Relaxed structures: HgTe

In HgTe, one Hg atom in 16 was replaced by Mn, Co or Ni. All runs used one cell of 32 atoms, in which the atoms and the lattice relaxed.

HgTe (F-43m), relaxed in r2SCAN0:
{"group": "F-43m", "cell": {"a": 6.486}, "sites": [["Hg", "4a", 0, 0, 0], ["Te", "4c", 0.25, 0.25, 0.25]]}

Mn substituting for Hg in HgTe (F-43m), 1 in 16, spin-polarized, relaxed in r2SCAN:
{"group": "I-43m", "cell": {"a": 13.112}, "sites": [["Hg", "6b", 0, 0, 0.5], ["Hg", "24g", 0.0004, 0.2488, 0.2488], ["Mn", "2a", 0, 0, 0], ["Te", "8c", 0.1207, 0.1207, 0.1207], ["Te", "24g", 0.1247, 0.3745, 0.3745]]}

Mn substituting for Hg in HgTe (F-43m), 1 in 16, spin-polarized, relaxed in PBEsol:
{"group": "I-43m", "cell": {"a": 12.972}, "sites": [["Hg", "6b", 0, 0, 0.5], ["Hg", "24g", 0.0007, 0.2484, 0.2484], ["Mn", "2a", 0, 0, 0], ["Te", "8c", 0.119, 0.119, 0.119], ["Te", "24g", 0.1248, 0.3744, 0.3744]]}

Mn substituting for Hg in HgTe (F-43m), 1 in 16, spin-polarized, relaxed in r2SCAN+rVV10:
{"group": "I-43m", "cell": {"a": 13.019}, "sites": [["Hg", "6b", 0, 0, 0.5], ["Hg", "24g", 0.0006, 0.2489, 0.2489], ["Mn", "2a", 0, 0, 0], ["Te", "8c", 0.1206, 0.1206, 0.1206], ["Te", "24g", 0.1249, 0.3745, 0.3745]]}

Co substituting for Hg in HgTe (F-43m), 1 in 16, spin-polarized, relaxed in r2SCAN:
{"group": "I-43m", "cell": {"a": 13.061}, "sites": [["Co", "2a", 0, 0, 0], ["Hg", "6b", 0, 0, 0.5], ["Hg", "24g", 0.0002, 0.2463, 0.2463], ["Te", "8c", 0.1151, 0.1151, 0.1151], ["Te", "24g", 0.124, 0.3734, 0.3734]]}

Co substituting for Hg in HgTe (F-43m), 1 in 16, spin-polarized, relaxed in PBEsol:
{"group": "I-43m", "cell": {"a": 12.914}, "sites": [["Co", "2a", 0, 0, 0], ["Hg", "6b", 0, 0, 0.5], ["Hg", "24g", 0.0012, 0.2456, 0.2456], ["Te", "8c", 0.1124, 0.1124, 0.1124], ["Te", "24g", 0.1242, 0.3733, 0.3733]]}

Co substituting for Hg in HgTe (F-43m), 1 in 16, spin-polarized, relaxed in r2SCAN+rVV10:
{"group": "I-43m", "cell": {"a": 12.968}, "sites": [["Co", "2a", 0, 0, 0], ["Hg", "6b", 0, 0, 0.5], ["Hg", "24g", 0.0006, 0.2463, 0.2463], ["Te", "8c", 0.115, 0.115, 0.115], ["Te", "24g", 0.1241, 0.3734, 0.3734]]}

Ni substituting for Hg in HgTe (F-43m), 1 in 16, spin-polarized, relaxed in r2SCAN:
{"group": "I-43m", "cell": {"a": 13.038}, "sites": [["Hg", "6b", 0, 0, 0.5], ["Hg", "24g", 0.0015, 0.2454, 0.2454], ["Ni", "2a", 0, 0, 0], ["Te", "8c", 0.1123, 0.1123, 0.1123], ["Te", "24g", 0.1245, 0.3733, 0.3733]]}

Ni substituting for Hg in HgTe (F-43m), 1 in 16, spin-polarized, relaxed in PBEsol (doubtful):
{"group": "I-43m", "cell": {"a": 12.889}, "sites": [["Hg", "6b", 0, 0, 0.5], ["Hg", "24g", 0.0032, 0.2448, 0.2448], ["Ni", "2a", 0, 0, 0], ["Te", "8c", 0.1106, 0.1106, 0.1106], ["Te", "24g", 0.1251, 0.3734, 0.3734]]}

Ni substituting for Hg in HgTe (F-43m), 1 in 16, spin-polarized, relaxed in r2SCAN+rVV10:
{"group": "I-43m", "cell": {"a": 12.941}, "sites": [["Hg", "6b", 0, 0, 0.5], ["Hg", "24g", 0.0024, 0.2454, 0.2454], ["Ni", "2a", 0, 0, 0], ["Te", "8c", 0.1122, 0.1122, 0.1122], ["Te", "24g", 0.1247, 0.3734, 0.3734]]}
